Relaxed structures: Ba2PtInO6

One point defect at a time was put into Ba2PtInO6: O vacancy; Ba vacancy; B interstitial. The perfect cell has 30 atoms. Its lattice was held, and the atoms relaxed.

A neutral O vacancy in Ba2PtInO6 (Fm-3m), 30-atom cell, relaxed in r2SCAN:
{"group": "Fmm2", "cell": {"a": 8.239, "b": 24.718, "c": 8.239}, "sites": [["Ba", "8b", 0.25, 0.25, 0.0849], ["Ba", "16e", 0.2458, 0.0879, 0.5829], ["In", "4a", 0, 0, 0.8203], ["In", "8c", 0, 0.1677, 0.334], ["O", "4a", 0, 0, 0.5696], ["O", "8c", 0, 0.0804, 0.3108], ["O", "8c", 0, 0.0825, 0.8608], ["O", "8c", 0, 0.162, 0.5921], ["O", "8c", 0, 0.1692, 0.0785], ["O", "8c", 0, 0.2461, 0.8291], ["O", "8d", 0.2438, 0, 0.3274], ["O", "16e", 0.2426, 0.1657, 0.8356], ["Pt", "4a", 0, 0, 0.3349], ["Pt", "8c", 0, 0.1659, 0.8371]]}

A neutral O vacancy in Ba2PtInO6 (Fm-3m), 30-atom cell, relaxed in PBEsol:
{"group": "Fmm2", "cell": {"a": 8.195, "b": 24.586, "c": 8.195}, "sites": [["Ba", "8b", 0.25, 0.25, 0.0853], ["Ba", "16e", 0.2454, 0.0865, 0.5835], ["In", "4a", 0, 0, 0.8216], ["In", "8c", 0, 0.1674, 0.3346], ["O", "4a", 0, 0, 0.5714], ["O", "8c", 0, 0.0804, 0.3065], ["O", "8c", 0, 0.0834, 0.8666], ["O", "8c", 0, 0.1602, 0.5936], ["O", "8c", 0, 0.1713, 0.0784], ["O", "8c", 0, 0.2461, 0.8254], ["O", "8d", 0.243, 0, 0.3266], ["O", "16e", 0.2422, 0.1653, 0.8362], ["Pt", "4a", 0, 0, 0.3263], ["Pt", "8c", 0, 0.1657, 0.8379]]}

A neutral Ba vacancy in Ba2PtInO6 (Fm-3m), 30-atom cell, relaxed in r2SCAN:
{"group": "I-4m2", "cell": {"a": 5.826, "c": 24.718}, "sites": [["Ba", "2c", 0, 0.5, 0.25], ["Ba", "4f", 0, 0.5, 0.083], ["Ba", "4f", 0, 0.5, 0.5868], ["In", "2b", 0, 0, 0.5], ["In", "4e", 0, 0, 0.1705], ["O", "4e", 0, 0, 0.0807], ["O", "4e", 0, 0, 0.2556], ["O", "4e", 0, 0, 0.414], ["O", "8g", 0.2403, 0.2403, 0], ["O", "16j", 0.2315, 0.2477, 0.337], ["Pt", "2a", 0, 0, 0], ["Pt", "4e", 0, 0, 0.3333]]}

A neutral Ba vacancy in Ba2PtInO6 (Fm-3m), 30-atom cell, relaxed in PBEsol:
{"group": "I-4m2", "cell": {"a": 5.795, "c": 24.586}, "sites": [["Ba", "2c", 0, 0.5, 0.25], ["Ba", "4f", 0, 0.5, 0.083], ["Ba", "4f", 0, 0.5, 0.5867], ["In", "2b", 0, 0, 0.5], ["In", "4e", 0, 0, 0.1706], ["O", "4e", 0, 0, 0.0806], ["O", "4e", 0, 0, 0.2558], ["O", "4e", 0, 0, 0.4143], ["O", "8g", 0.2401, 0.2401, 0], ["O", "16j", 0.2308, 0.2489, 0.3378], ["Pt", "2a", 0, 0, 0], ["Pt", "4e", 0, 0, 0.3337]]}

A neutral B interstitial in Ba2PtInO6 (Fm-3m), 30-atom cell, relaxed in r2SCAN:
{"group": "C2/m", "cell": {"a": 8.239, "b": 8.239, "c": 13.028, "beta": 108.43}, "sites": [["B", "2c", 0, 0, 0.5], ["Ba", "4h", 0, 0.3037, 0.5], ["Ba", "8j", 0.1699, 0.2538, 0.8406], ["In", "2a", 0, 0, 0], ["In", "4i", 0.1584, 0.5, 0.323], ["O", "4g", 0, 0.2549, 0], ["O", "4i", 0.0573, 0, 0.6205], ["O", "4i", 0.0678, 0, 0.1765], ["O", "4i", 0.1002, 0.5, 0.6734], ["O", "4i", 0.1181, 0.5, 0.161], ["O", "4i", 0.1994, 0, 0.5012], ["O", "4i", 0.2355, 0.5, 0.9825], ["O", "8j", 0.1672, 0.2459, 0.3461], ["Pt", "2b", 0, 0.5, 0], ["Pt", "4i", 0.1597, 0, 0.3378]]}

A neutral B interstitial in Ba2PtInO6 (Fm-3m), 30-atom cell, relaxed in PBEsol:
{"group": "C2/m", "cell": {"a": 8.195, "b": 8.195, "c": 12.958, "beta": 108.43}, "sites": [["B", "2c", 0, 0, 0.5], ["Ba", "4h", 0, 0.3042, 0.5], ["Ba", "8j", 0.169, 0.2536, 0.8403], ["In", "2a", 0, 0, 0], ["In", "4i", 0.1575, 0.5, 0.3218], ["O", "4g", 0, 0.2552, 0], ["O", "4i", 0.058, 0, 0.6222], ["O", "4i", 0.0643, 0, 0.1762], ["O", "4i", 0.1014, 0.5, 0.6753], ["O", "4i", 0.1258, 0.5, 0.1598], ["O", "4i", 0.1976, 0, 0.5011], ["O", "4i", 0.2322, 0.5, 0.9778], ["O", "8j", 0.1689, 0.2458, 0.3484], ["Pt", "2b", 0, 0.5, 0], ["Pt", "4i", 0.1593, 0, 0.3378]]}
